Relaxed structures: AgCuAl2

In AgCuAl2, every Ag atom was replaced by Ti, Ni or Ru. Each began in the structure of AgCuAl2, and the atoms and the lattice relaxed within its symmetry.

AgCuAl2 (R3m), relaxed in r2SCAN (our DFT code):
{"group": "R3m", "cell": {"a": 2.85, "c": 25.449}, "sites": [["Ag", "3a", 0, 0, 0.1658], ["Al", "3a", 0, 0, 0.4105], ["Al", "3a", 0, 0, 0.5888], ["Cu", "3a", 0, 0, 0.0001]]}

AgCuAl2 (R3m), relaxed in PBEsol (our DFT code):
{"group": "R3m", "cell": {"a": 2.854, "c": 25.184}, "sites": [["Ag", "3a", 0, 0, 0.1657], ["Al", "3a", 0, 0, 0.4107], ["Al", "3a", 0, 0, 0.5886], ["Cu", "3a", 0, 0, 0.0002]]}

AgCuAl2 (R3m), relaxed in optB86b-vdW (VASP):
{"group": "R3m", "cell": {"a": 2.877, "c": 25.355}, "sites": [["Ag", "3a", 0, 0, 0.1658], ["Al", "3a", 0, 0, 0.4107], ["Al", "3a", 0, 0, 0.5886], ["Cu", "3a", 0, 0, 0.0001]]}

AgCuAl2 (R3m), relaxed in revTPSS (VASP):
{"group": "R3m", "cell": {"a": 2.838, "c": 25.371}, "sites": [["Ag", "3a", 0, 0, 0.1658], ["Al", "3a", 0, 0, 0.4108], ["Al", "3a", 0, 0, 0.5885], ["Cu", "3a", 0, 0, 0.0001]]}

AgCuAl2 (R3m), relaxed in OFR2 (VASP):
{"group": "R3m", "cell": {"a": 2.841, "c": 25.282}, "sites": [["Ag", "3a", 0, 0, 0.8342], ["Al", "3a", 0, 0, 0.4114], ["Al", "3a", 0, 0, 0.5893], ["Cu", "3a", 0, 0, 0.9999]]}

AgCuAl2 (R3m), relaxed in HISS (our DFT code):
{"group": "R3m", "cell": {"a": 2.86, "c": 25.707}, "sites": [["Ag", "3a", 0, 0, 0.1655], ["Al", "3a", 0, 0, 0.4109], ["Al", "3a", 0, 0, 0.5884], ["Cu", "3a", 0, 0, 0.0003]]}

AgCuAl2 (R3m), relaxed in HSE06 (our DFT code):
{"group": "R3m", "cell": {"a": 2.87, "c": 25.69}, "sites": [["Ag", "3a", 0, 0, 0.8344], ["Al", "3a", 0, 0, 0.4117], ["Al", "3a", 0, 0, 0.589], ["Cu", "3a", 0, 0, 0.9997]]}

TiCuAl2 (R3m), relaxed in r2SCAN (our DFT code):
{"group": "R3m", "cell": {"a": 2.806, "c": 26.111}, "sites": [["Al", "3a", 0, 0, 0.4109], ["Al", "3a", 0, 0, 0.5884], ["Cu", "3a", 0, 0, 0.0006], ["Ti", "3a", 0, 0, 0.1654]]}

TiCuAl2 (R3m), relaxed in PBEsol (our DFT code):
{"group": "R3m", "cell": {"a": 2.798, "c": 25.989}, "sites": [["Al", "3a", 0, 0, 0.411], ["Al", "3a", 0, 0, 0.5883], ["Cu", "3a", 0, 0, 0.0006], ["Ti", "3a", 0, 0, 0.1653]]}

TiCuAl2 (R3m), relaxed in optB86b-vdW (VASP):
{"group": "R3m", "cell": {"a": 2.816, "c": 26.131}, "sites": [["Al", "3a", 0, 0, 0.4112], ["Al", "3a", 0, 0, 0.5881], ["Cu", "3a", 0, 0, 0.0006], ["Ti", "3a", 0, 0, 0.1653]]}

TiCuAl2 (R3m), relaxed in revTPSS (VASP):
{"group": "R3m", "cell": {"a": 2.793, "c": 26.019}, "sites": [["Al", "3a", 0, 0, 0.4118], ["Al", "3a", 0, 0, 0.5889], ["Cu", "3a", 0, 0, 0.9995], ["Ti", "3a", 0, 0, 0.8346]]}

TiCuAl2 (R3m), relaxed in OFR2 (VASP):
{"group": "R3m", "cell": {"a": 2.797, "c": 26.001}, "sites": [["Al", "3a", 0, 0, 0.4109], ["Al", "3a", 0, 0, 0.5884], ["Cu", "3a", 0, 0, 0.0005], ["Ti", "3a", 0, 0, 0.1654]]}

TiCuAl2 (R3m), relaxed in HISS (our DFT code):
{"group": "R3m", "cell": {"a": 2.814, "c": 26.104}, "sites": [["Al", "3a", 0, 0, 0.4121], ["Al", "3a", 0, 0, 0.5871], ["Cu", "3a", 0, 0, 0.0007], ["Ti", "3a", 0, 0, 0.1653]]}

TiCuAl2 (R3m), relaxed in HSE06 (our DFT code):
{"group": "R3m", "cell": {"a": 2.82, "c": 26.179}, "sites": [["Al", "3a", 0, 0, 0.4126], ["Al", "3a", 0, 0, 0.5882], ["Cu", "3a", 0, 0, 0.9993], ["Ti", "3a", 0, 0, 0.8347]]}

NiCuAl2 (R3m), relaxed in r2SCAN (our DFT code):
{"group": "R3m", "cell": {"a": 2.724, "c": 23.75}, "sites": [["Al", "3a", 0, 0, 0.4201], ["Al", "3a", 0, 0, 0.5792], ["Cu", "3a", 0, 0, 0.0001], ["Ni", "3a", 0, 0, 0.1658]]}

NiCuAl2 (R3m), relaxed in PBEsol (our DFT code):
{"group": "R3m", "cell": {"a": 2.727, "c": 23.655}, "sites": [["Al", "3a", 0, 0, 0.4207], ["Al", "3a", 0, 0, 0.58], ["Cu", "3a", 0, 0, 0.9999], ["Ni", "3a", 0, 0, 0.8343]]}

NiCuAl2 (R3m), relaxed in optB86b-vdW (VASP):
{"group": "R3m", "cell": {"a": 2.748, "c": 23.771}, "sites": [["Al", "3a", 0, 0, 0.4202], ["Al", "3a", 0, 0, 0.5791], ["Cu", "3a", 0, 0, 0.0001], ["Ni", "3a", 0, 0, 0.1657]]}

NiCuAl2 (R3m), relaxed in revTPSS (VASP):
{"group": "R3m", "cell": {"a": 2.715, "c": 23.752}, "sites": [["Al", "3a", 0, 0, 0.4201], ["Al", "3a", 0, 0, 0.5792], ["Cu", "3a", 0, 0, 0.0001], ["Ni", "3a", 0, 0, 0.1658]]}

NiCuAl2 (R3m), relaxed in OFR2 (VASP):
{"group": "R3m", "cell": {"a": 2.719, "c": 23.671}, "sites": [["Al", "3a", 0, 0, 0.4207], ["Al", "3a", 0, 0, 0.58], ["Cu", "3a", 0, 0, 0.9999], ["Ni", "3a", 0, 0, 0.8342]]}

NiCuAl2 (R3m), relaxed in HISS (our DFT code):
{"group": "R3m", "cell": {"a": 2.734, "c": 23.698}, "sites": [["Al", "3a", 0, 0, 0.4215], ["Al", "3a", 0, 0, 0.5778], ["Cu", "3a", 0, 0, 0.0001], ["Ni", "3a", 0, 0, 0.1659]]}

NiCuAl2 (R3m), relaxed in HSE06 (our DFT code):
{"group": "R3m", "cell": {"a": 2.744, "c": 23.787}, "sites": [["Al", "3a", 0, 0, 0.4219], ["Al", "3a", 0, 0, 0.5788], ["Cu", "3a", 0, 0, 0.9999], ["Ni", "3a", 0, 0, 0.8342]]}

RuCuAl2 (R3m), relaxed in PBEsol (our DFT code):
{"group": "R3m", "cell": {"a": 2.822, "c": 23.799}, "sites": [["Al", "3a", 0, 0, 0.4179], ["Al", "3a", 0, 0, 0.581], ["Cu", "3a", 0, 0, 0.0007], ["Ru", "3a", 0, 0, 0.1657]]}

RuCuAl2 (R3m), relaxed in optB86b-vdW (VASP):
{"group": "R3m", "cell": {"a": 2.845, "c": 23.87}, "sites": [["Al", "3a", 0, 0, 0.4192], ["Al", "3a", 0, 0, 0.5819], ["Cu", "3a", 0, 0, 0.9993], ["Ru", "3a", 0, 0, 0.8343]]}

RuCuAl2 (R3m), relaxed in revTPSS (VASP):
{"group": "R3m", "cell": {"a": 2.813, "c": 23.944}, "sites": [["Al", "3a", 0, 0, 0.4191], ["Al", "3a", 0, 0, 0.5821], ["Cu", "3a", 0, 0, 0.9994], ["Ru", "3a", 0, 0, 0.8342]]}

RuCuAl2 (R3m), relaxed in OFR2 (VASP):
{"group": "R3m", "cell": {"a": 2.818, "c": 23.823}, "sites": [["Al", "3a", 0, 0, 0.4177], ["Al", "3a", 0, 0, 0.5811], ["Cu", "3a", 0, 0, 0.0006], ["Ru", "3a", 0, 0, 0.1657]]}

RuCuAl2 (R3m), relaxed in HISS (our DFT code):
{"group": "R3m", "cell": {"a": 2.822, "c": 23.992}, "sites": [["Al", "3a", 0, 0, 0.4217], ["Al", "3a", 0, 0, 0.58], ["Cu", "3a", 0, 0, 0.9989], ["Ru", "3a", 0, 0, 0.8342]]}

RuCuAl2 (R3m), relaxed in HSE06 (our DFT code):
{"group": "R3m", "cell": {"a": 2.833, "c": 24.011}, "sites": [["Al", "3a", 0, 0, 0.4212], ["Al", "3a", 0, 0, 0.5804], ["Cu", "3a", 0, 0, 0.999], ["Ru", "3a", 0, 0, 0.8342]]}

RuCuAl2 (R3m), held on the lattice of AgCuAl2, relaxed in r2SCAN (our DFT code):
{"group": "R3m", "cell": {"a": 2.85, "c": 25.448}, "sites": [["Al", "3a", 0, 0, 0.4222], ["Al", "3a", 0, 0, 0.5795], ["Cu", "3a", 0, 0, 0.9988], ["Ru", "3a", 0, 0, 0.8343]]}

RuCuAl2 (R3m), held on the lattice of AgCuAl2, relaxed in PBEsol (our DFT code):
{"group": "R3m", "cell": {"a": 2.854, "c": 25.184}, "sites": [["Al", "3a", 0, 0, 0.4217], ["Al", "3a", 0, 0, 0.5799], ["Cu", "3a", 0, 0, 0.999], ["Ru", "3a", 0, 0, 0.8343]]}

RuCuAl2 (R3m), held on the lattice of AgCuAl2, relaxed in optB86b-vdW (VASP):
{"group": "R3m", "cell": {"a": 2.877, "c": 25.36}, "sites": [["Al", "3a", 0, 0, 0.4222], ["Al", "3a", 0, 0, 0.5794], ["Cu", "3a", 0, 0, 0.9989], ["Ru", "3a", 0, 0, 0.8343]]}

RuCuAl2 (R3m), held on the lattice of AgCuAl2, relaxed in revTPSS (VASP):
{"group": "R3m", "cell": {"a": 2.838, "c": 25.37}, "sites": [["Al", "3a", 0, 0, 0.4202], ["Al", "3a", 0, 0, 0.5784], ["Cu", "3a", 0, 0, 0.0008], ["Ru", "3a", 0, 0, 0.1658]]}

RuCuAl2 (R3m), held on the lattice of AgCuAl2, relaxed in OFR2 (VASP):
{"group": "R3m", "cell": {"a": 2.841, "c": 25.283}, "sites": [["Al", "3a", 0, 0, 0.4199], ["Al", "3a", 0, 0, 0.5786], ["Cu", "3a", 0, 0, 0.0009], ["Ru", "3a", 0, 0, 0.1657]]}

RuCuAl2 (R3m), held on the lattice of AgCuAl2, relaxed in HISS (our DFT code):
{"group": "R3m", "cell": {"a": 2.86, "c": 25.702}, "sites": [["Al", "3a", 0, 0, 0.4257], ["Al", "3a", 0, 0, 0.5769], ["Cu", "3a", 0, 0, 0.9979], ["Ru", "3a", 0, 0, 0.8344]]}

RuCuAl2 (R3m), held on the lattice of AgCuAl2, relaxed in HSE06 (our DFT code):
{"group": "R3m", "cell": {"a": 2.87, "c": 25.688}, "sites": [["Al", "3a", 0, 0, 0.4227], ["Al", "3a", 0, 0, 0.5749], ["Cu", "3a", 0, 0, 0.002], ["Ru", "3a", 0, 0, 0.1656]]}
